ScRuAuGe (F-43m)

ScRuAuGe was derived from ScRuIrGe (F-43m) by replacing Ir by Au.

Method
Structure relaxed by r2SCAN in our DFT code. Relaxed separately: the hybrid HSE06 (our DFT code).

Computing times, on virtual CPUs of a shared AMD EPYC server
Method | k-points | One run
r2SCAN (our DFT code) | 11×11×11 | 32 s on 1 CPU
revTPSS (VASP) | 11×11×11 | not given
HSE03 (our DFT code) | 9×9×9 | 34 s on 4 CPUs
HSE06 (our DFT code) | 9×9×9 | 32 s on 4 CPUs
PBEsol+DMFT (w2dynamics) | 16×16×16 | not given
One run is the wall time to compute the 4-atom cell from scratch, at fixed geometry with those k-points, plus any analysis of its bands, orbitals and charges, which differs between methods. DMFT's k-points and times are for primitive cells, which can have fewer atoms, and one run covers its bands and all the iterations of its loop.

A machine-learned potential finds that this structure, once disturbed, distorts and gains at least 129 meV per atom. The plasma energy is the unscreened one, from the bands' slopes on the Fermi surface, which was sampled on a fine grid of its own, and not on the k-mesh. It is not the plasmon's energy, which is shifted by transitions between bands. Among metals that have been measured, Drude fits to optical data mostly come within 10% of such values for simple and noble metals. They are up to about 40% lower for transition metals and their compounds, and lower still for strongly correlated ones. Spin-orbit coupling can matter with Au: in tests on metals with 5d elements, it lowered the plasma energy by 5% typically and 17% at most. The product ρλ of resistivity and mean free path follows from the Fermi surface alone, which was sampled on a fine grid of its own, and not on the k-mesh. It assumes one mean free path λ for all electrons, and gives neither ρ nor λ by itself. The smaller it is, the less resistivity a thin film's or wire's surfaces add. As a guide to real films it is rough: among metals that have been measured, fits to resistivity against thickness match it for some, and are larger for most, at times tenfold. Spin-orbit coupling can matter with Au: in tests on W and Pt, it raised ρλ by 10 to 25%. HSE06 tends to make a metal's bands too wide and its moments too large, so a GGA is often nearer to measurement.

Structure
{"space_group": "F-43m (No. 216)", "abc_angstrom": [6.378, 6.378, 6.378], "angles": [90, 90, 90], "sites": [["Sc", "4a", 0, 0, 0], ["Ge", "4b", 0, 0, 0.5], ["Ru", "4c", 0.25, 0.25, 0.25], ["Au", "4d", 0.25, 0.25, 0.75]]}

Properties
Property | Method and value
Formation energy (eV/atom) | r2SCAN gives −0.282, HSE06 gives −0.324
Volume per atom (Å³) | r2SCAN gives 16.21, HSE06 gives 16.09
Drude plasma energy (mean over directions), in eV | r2SCAN gives 4.34
Resistivity times mean free path, ρλ (mean over directions), in 10⁻¹⁶ Ω m² | r2SCAN gives 11.2

It has no band gap in r2SCAN. It has none in HSE03 or HSE06 either. Dynamical mean-field theory (PBEsol+DMFT in w2dynamics; U = 4.7 eV and J = 0.62 eV on Ru d) describes the paramagnet at 600 K. Such results depend on U and J. The paramagnet is a Fermi liquid. It has a mass enhancement of 1.2 and no large unscreened d moment.

Stability
At 0 K, r2SCAN finds no imaginary vibration at the zone centre, though PBEsol in our DFT code finds it unstable against strain.